Relaxed structures: AlBN2

In AlBN2, every N atom was replaced by P, As or Sb. Each began in the structure of AlBN2, and the atoms and the lattice relaxed within its symmetry.

AlBP2 (P-6m2), unstable to distortion according to a learned potential, relaxed in PBE+D3(BJ) (GPAW) (doubtful):
{"group": "P-6m2", "cell": {"a": 3.632, "c": 6.785}, "sites": [["Al", "1b", 0, 0, 0.5], ["B", "1a", 0, 0, 0], ["P", "1d", "1/3", "2/3", 0.5], ["P", "1e", "2/3", "1/3", 0]]}

AlBAs2 (P-6m2), unstable to distortion according to a learned potential, relaxed in PBE+D3(BJ) (GPAW) (doubtful):
{"group": "P-6m2", "cell": {"a": 3.805, "c": 6.665}, "sites": [["Al", "1b", 0, 0, 0.5], ["As", "1d", "1/3", "2/3", 0.5], ["As", "1e", "2/3", "1/3", 0], ["B", "1a", 0, 0, 0]]}
